Relaxed structures: Mg3Zn2O5

In Mg3Zn2O5, every Mg atom was replaced by Ca, Cu, Cd or Sn. Each began in the structure of Mg3Zn2O5, and the atoms and the lattice relaxed within its symmetry.

Ca3Zn2O5 (R-3m), relaxed in PBE:
{"group": "R-3m", "cell": {"a": 3.301, "c": 39.265}, "sites": [["Ca", "3a", 0, 0, 0], ["Ca", "6c", 0, 0, 0.2029], ["O", "3b", 0, 0, 0.5], ["O", "6c", 0, 0, 0.0954], ["O", "6c", 0, 0, 0.2982], ["Zn", "6c", 0, 0, 0.3986]]}

Cu3Zn2O5 (R-3m), spin-polarized, unstable to distortion according to a learned potential, relaxed in PBE:
{"group": "R-3m", "cell": {"a": 3.034, "c": 37.071}, "sites": [["Cu", "3a", 0, 0, 0], ["Cu", "6c", 0, 0, 0.1993], ["O", "3b", 0, 0, 0.5], ["O", "6c", 0, 0, 0.1003], ["O", "6c", 0, 0, 0.2997], ["Zn", "6c", 0, 0, 0.4005]]}

Cd3Zn2O5 (R-3m), relaxed in PBE:
{"group": "R-3m", "cell": {"a": 3.236, "c": 40.122}, "sites": [["Cd", "3a", 0, 0, 0], ["Cd", "6c", 0, 0, 0.2023], ["O", "3b", 0, 0, 0.5], ["O", "6c", 0, 0, 0.0947], ["O", "6c", 0, 0, 0.297], ["Zn", "6c", 0, 0, 0.3988]]}

Sn3Zn2O5 (R-3m), unstable to distortion according to a learned potential, relaxed in PBE:
{"group": "R-3m", "cell": {"a": 3.326, "c": 43.343}, "sites": [["O", "3b", 0, 0, 0.5], ["O", "6c", 0, 0, 0.0907], ["O", "6c", 0, 0, 0.295], ["Sn", "3a", 0, 0, 0], ["Sn", "6c", 0, 0, 0.2043], ["Zn", "6c", 0, 0, 0.3978]]}

Cd3Zn2O5 (R-3m), held on the lattice of Mg3Zn2O5, relaxed in PBE:
{"group": "R-3m", "cell": {"a": 3.035, "c": 36.995}, "sites": [["Cd", "3a", 0, 0, 0], ["Cd", "6c", 0, 0, 0.2027], ["O", "3b", 0, 0, 0.5], ["O", "6c", 0, 0, 0.0939], ["O", "6c", 0, 0, 0.2966], ["Zn", "6c", 0, 0, 0.3986]]}
